Relaxed structures: TiCrN2

In TiCrN2, one Cr atom in 12 (site 2 of 2) was replaced by V, Co or In. All runs used one cell of 48 atoms, in which the atoms and the lattice relaxed.

TiCrN2 (P-3m1), spin-polarized, not the ground state, relaxed in r2SCAN:
{"group": "P-3m1", "cell": {"a": 2.983, "c": 14.434}, "sites": [["Cr", "1b", 0, 0, 0.5], ["Cr", "2d", "1/3", "2/3", 0.6669], ["N", "2c", 0, 0, 0.2533], ["N", "2d", "1/3", "2/3", 0.4165], ["N", "2d", "1/3", "2/3", 0.915], ["Ti", "1a", 0, 0, 0], ["Ti", "2d", "1/3", "2/3", 0.1693]]}

TiCrN2 (P-3m1), spin-polarized, not the ground state, relaxed in HSE06:
{"group": "P-3m1", "cell": {"a": 2.969, "c": 14.418}, "sites": [["Cr", "1b", 0, 0, 0.5], ["Cr", "2d", "1/3", "2/3", 0.6668], ["N", "2c", 0, 0, 0.2527], ["N", "2d", "1/3", "2/3", 0.4167], ["N", "2d", "1/3", "2/3", 0.9152], ["Ti", "1a", 0, 0, 0], ["Ti", "2d", "1/3", "2/3", 0.1677]]}

V substituting for Cr (site 2 of 2) in TiCrN2 (P-3m1), 1 in 12, spin-polarized, not the ground state, relaxed in r2SCAN (doubtful):
{"group": "P-3m1", "cell": {"a": 5.96, "c": 14.442}, "sites": [["Cr", "2d", "1/3", "2/3", 0.3346], ["Cr", "3f", 0, 0.5, 0.5], ["Cr", "6i", 0.1655, 0.3309, 0.6648], ["N", "2c", 0, 0, 0.2538], ["N", "2d", "1/3", "2/3", 0.0853], ["N", "2d", "1/3", "2/3", 0.5829], ["N", "6i", 0.002, 0.501, 0.7475], ["N", "6i", 0.1667, 0.3334, 0.9148], ["N", "6i", 0.17, 0.34, 0.4149], ["Ti", "1a", 0, 0, 0], ["Ti", "2d", "1/3", "2/3", 0.8307], ["Ti", "3e", 0, 0.5, 0], ["Ti", "6i", 0.1666, 0.3331, 0.169], ["V", "1b", 0, 0, 0.5]]}

V substituting for Cr (site 2 of 2) in TiCrN2 (P-3m1), 1 in 12, spin-polarized, not the ground state, relaxed in PBEsol (doubtful):
{"group": "P-3m1", "cell": {"a": 5.903, "c": 14.113}, "sites": [["Cr", "2d", "1/3", "2/3", 0.3328], ["Cr", "3f", 0, 0.5, 0.5], ["Cr", "6i", 0.1648, 0.3296, 0.6636], ["N", "2c", 0, 0, 0.2586], ["N", "2d", "1/3", "2/3", 0.0867], ["N", "2d", "1/3", "2/3", 0.5806], ["N", "6i", 0.0026, 0.5013, 0.7418], ["N", "6i", 0.1666, 0.3333, 0.9134], ["N", "6i", 0.1693, 0.3387, 0.4177], ["Ti", "1a", 0, 0, 0], ["Ti", "2d", "1/3", "2/3", 0.8271], ["Ti", "3e", 0, 0.5, 0], ["Ti", "6i", 0.1665, 0.333, 0.1733], ["V", "1b", 0, 0, 0.5]]}

Co substituting for Cr (site 2 of 2) in TiCrN2 (P-3m1), 1 in 12, spin-polarized, not the ground state, relaxed in r2SCAN:
{"group": "P-3m1", "cell": {"a": 5.961, "c": 14.463}, "sites": [["Co", "1b", 0, 0, 0.5], ["Cr", "2d", "1/3", "2/3", 0.3343], ["Cr", "3f", 0, 0.5, 0.5], ["Cr", "6i", 0.1648, 0.3296, 0.6635], ["N", "2c", 0, 0, 0.2534], ["N", "2d", "1/3", "2/3", 0.0852], ["N", "2d", "1/3", "2/3", 0.583], ["N", "6i", 0.0035, 0.5017, 0.7491], ["N", "6i", 0.1665, 0.3329, 0.915], ["N", "6i", 0.1721, 0.3442, 0.4132], ["Ti", "1a", 0, 0, 0], ["Ti", "2d", "1/3", "2/3", 0.8304], ["Ti", "3e", 0, 0.5, 0], ["Ti", "6i", 0.1669, 0.3338, 0.1694]]}

Co substituting for Cr (site 2 of 2) in TiCrN2 (P-3m1), 1 in 12, spin-polarized, not the ground state, relaxed in PBEsol:
{"group": "P-3m1", "cell": {"a": 5.907, "c": 14.118}, "sites": [["Co", "1b", 0, 0, 0.5], ["Cr", "2d", "1/3", "2/3", 0.3344], ["Cr", "3f", 0, 0.5, 0.5], ["Cr", "6i", 0.1653, 0.3305, 0.6624], ["N", "2c", 0, 0, 0.2585], ["N", "2d", "1/3", "2/3", 0.0865], ["N", "2d", "1/3", "2/3", 0.5805], ["N", "6i", 0.0027, 0.5014, 0.7426], ["N", "6i", 0.1665, 0.3331, 0.9136], ["N", "6i", 0.1701, 0.3402, 0.4168], ["Ti", "1a", 0, 0, 0], ["Ti", "2d", "1/3", "2/3", 0.8271], ["Ti", "3e", 0, 0.5, 0], ["Ti", "6i", 0.1667, 0.3335, 0.1735]]}

In substituting for Cr (site 2 of 2) in TiCrN2 (P-3m1), 1 in 12, spin-polarized, not the ground state, relaxed in r2SCAN:
{"group": "P-3m1", "cell": {"a": 5.994, "c": 14.52}, "sites": [["Cr", "2d", "1/3", "2/3", 0.3297], ["Cr", "3f", 0, 0.5, 0.5], ["Cr", "6i", 0.1675, 0.3351, 0.6697], ["In", "1b", 0, 0, 0.5], ["N", "2c", 0, 0, 0.2527], ["N", "2d", "1/3", "2/3", 0.0844], ["N", "2d", "1/3", "2/3", 0.5836], ["N", "6i", 0.0029, 0.5014, 0.749], ["N", "6i", 0.1664, 0.3328, 0.9158], ["N", "6i", 0.1741, 0.3481, 0.4119], ["Ti", "1a", 0, 0, 0], ["Ti", "2d", "1/3", "2/3", 0.8333], ["Ti", "3e", 0, 0.5, 0], ["Ti", "6i", 0.1667, 0.3333, 0.168]]}

In substituting for Cr (site 2 of 2) in TiCrN2 (P-3m1), 1 in 12, spin-polarized, not the ground state, relaxed in PBEsol:
{"group": "P-3m1", "cell": {"a": 5.945, "c": 14.25}, "sites": [["Cr", "2d", "1/3", "2/3", 0.3268], ["Cr", "3f", 0, 0.5, 0.5], ["Cr", "6i", 0.1685, 0.337, 0.6709], ["In", "1b", 0, 0, 0.5], ["N", "2c", 0, 0, 0.2567], ["N", "2d", "1/3", "2/3", 0.0854], ["N", "2d", "1/3", "2/3", 0.5821], ["N", "6i", 0.0026, 0.5013, 0.7457], ["N", "6i", 0.1664, 0.3327, 0.9148], ["N", "6i", 0.176, 0.3519, 0.4118], ["Ti", "1a", 0, 0, 0], ["Ti", "2d", "1/3", "2/3", 0.8297], ["Ti", "3e", 0, 0.5, 0], ["Ti", "6i", 0.1667, 0.3333, 0.1716]]}

In substituting for Cr (site 2 of 2) in TiCrN2 (P-3m1), 1 in 12, spin-polarized, not the ground state, relaxed in HSE06:
{"group": "P-3m1", "cell": {"a": 5.965, "c": 14.496}, "sites": [["Cr", "2d", "1/3", "2/3", 0.33], ["Cr", "3f", 0, 0.5, 0.5], ["Cr", "6i", 0.1676, 0.3351, 0.6693], ["In", "1b", 0, 0, 0.5], ["N", "2c", 0, 0, 0.2525], ["N", "2d", "1/3", "2/3", 0.0842], ["N", "2d", "1/3", "2/3", 0.5834], ["N", "6i", 0.0033, 0.5016, 0.7496], ["N", "6i", 0.1664, 0.3328, 0.9159], ["N", "6i", 0.174, 0.3479, 0.412], ["Ti", "1a", 0, 0, 0], ["Ti", "2d", "1/3", "2/3", 0.8346], ["Ti", "3e", 0, 0.5, 0], ["Ti", "6i", 0.1667, 0.3334, 0.1666]]}
